Relaxed structures: ScB2P3

In ScB2P3, every Sc atom was replaced by In or Sb. Each began in the structure of ScB2P3, and the atoms and the lattice relaxed within its symmetry.

ScB2P3 (Cmcm), unstable to distortion according to a learned potential, relaxed in PBEsol (VASP):
{"group": "Cmcm", "cell": {"a": 3.3, "b": 20.776, "c": 4.816}, "sites": [["B", "4c", 0, 0.0278, 0.25], ["B", "4c", 0, 0.338, 0.75], ["P", "4c", 0, 0.0626, 0.75], ["P", "4c", 0, 0.2086, 0.25], ["P", "4c", 0, 0.426, 0.75], ["Sc", "4c", 0, 0.3411, 0.25]]}

InB2P3 (Cmcm), unstable to distortion according to a learned potential, relaxed in PBEsol (VASP):
{"group": "Cmcm", "cell": {"a": 3.138, "b": 28.093, "c": 5.071}, "sites": [["B", "4c", 0, 0.0718, 0.25], ["B", "4c", 0, 0.3273, 0.75], ["In", "4c", 0, 0.3077, 0.25], ["P", "4c", 0, 0.0043, 0.25], ["P", "4c", 0, 0.21, 0.25], ["P", "4c", 0, 0.3945, 0.75]]}

SbB2P3 (Cmcm), unstable to distortion according to a learned potential, relaxed in PBEsol (VASP):
{"group": "Cmcm", "cell": {"a": 3.159, "b": 26.504, "c": 5.376}, "sites": [["B", "4c", 0, 0.0723, 0.25], ["B", "4c", 0, 0.3207, 0.75], ["P", "4c", 0, 0.0009, 0.25], ["P", "4c", 0, 0.2163, 0.25], ["P", "4c", 0, 0.3922, 0.75], ["Sb", "4c", 0, 0.3115, 0.25]]}
